Computed properties of Pt3Zn3Sn2 (R3m)

The starting structure is that of Cu3Sn (Fm-3m), with Cu replaced by equal parts of Pt and Zn in one ordered arrangement.

Method
PBEsol: plane-wave DFT (GPAW), gave the structure
PET-OMAD-S: machine-learned potential, relaxed for itself

Computing times, on virtual CPUs of a shared server
Method | k-points | One run
PBEsol (GPAW) | 11×11×11 | 16 min on 8 CPUs
PET-OMAD-S | n/a | under 1 s on 1 CPU
One run is the wall time to compute the 8-atom cell from scratch, at fixed geometry with those k-points, plus any analysis of its bands, orbitals and charges, which differs between methods.

A machine-learned potential finds that this structure, once disturbed, distorts and gains at least 98 meV per atom. The density of states is a broadened average over interpolated bands, and can be 20% or more from the value at the Fermi level itself.

Structure
The crystal is trigonal (R3m). Its primitive cell in extended XYZ format, in Å:
8
Lattice="-2.1298 3.689 0 2.1298 3.689 0 -2.1298 -1.2297 -9.5408" pbc="T T T"
Zn 0 4.919 -0.053
Zn -2.13 1.23 -7.75
Zn 0 2.459 -6.106
Sn -2.13 3.689 -1.375
Sn 0 4.919 -3.798
Pt 0 2.459 -2.599
Pt -2.13 3.689 -4.541
Pt -2.13 3.689 -7.17

Properties
Method | Formation energy (eV/atom) | Volume per atom (Å³) | Density of states at E_F (states/eV per atom)
PBEsol | −0.200 | 18.74 | 0.30
PET-OMAD-S | −0.199 | 18.72 | n/a

It has no band gap in PBEsol. Local-orbital RPBE in the program SIESTA disagrees on the volume per atom, giving 20.36 Å³. Local-orbital PBE in the program CP2K has no result, as it failed a test of convergence.

Stability
At 0 K, PET-OMAD-S finds it unstable against strain.